Relaxed structures: FeCrO4

In a sheet of FeCrO4, every Fe atom was replaced by Mn, Co or Cu. Each began in the structure of FeCrO4, and the atoms and the in-plane lattice relaxed within its symmetry.

A sheet of MnCrO4, spin-polarized, relaxed in PBEsol (VASP):
6
Lattice="4.9526 0 0 0 2.8558 0 0 0 14.9241" pbc="T T F"
O 1.662 0 6.512
O 4.124 1.428 6.523
Cr 0 0 7.462
Mn 2.476 1.428 7.462
O 3.29 0 8.412
O 0.828 1.428 8.401

A sheet of CoCrO4, spin-polarized, relaxed in PBEsol (VASP):
6
Lattice="4.8438 0 0 0 2.8079 0 0 0 14.8814" pbc="T T F"
O 1.625 0 6.506
O 4.031 1.404 6.479
Cr 0 0 7.441
Co 2.422 1.404 7.441
O 3.218 0 8.375
O 0.813 1.404 8.403

A sheet of CuCrO4, spin-polarized, unstable to distortion according to a learned potential, relaxed in PBEsol (VASP):
6
Lattice="5.9501 0 0 0 2.7111 0 0 0 14.8739" pbc="T T F"
O 5.681 1.356 6.272
O 1.83 0 6.976
Cr 0 0 7.437
Cu 2.975 1.356 7.437
O 4.12 0 7.898
O 0.269 1.356 8.602

A sheet of MnCrO4, held on the lattice of FeCrO4, spin-polarized, relaxed in PBEsol (VASP):
6
Lattice="4.9251 0 0 0 2.8182 0 0 0 14.916" pbc="T T F"
O 1.652 0 6.496
O 4.098 1.409 6.506
Cr 0 0 7.458
Mn 2.463 1.409 7.458
O 3.273 0 8.42
O 0.827 1.409 8.41
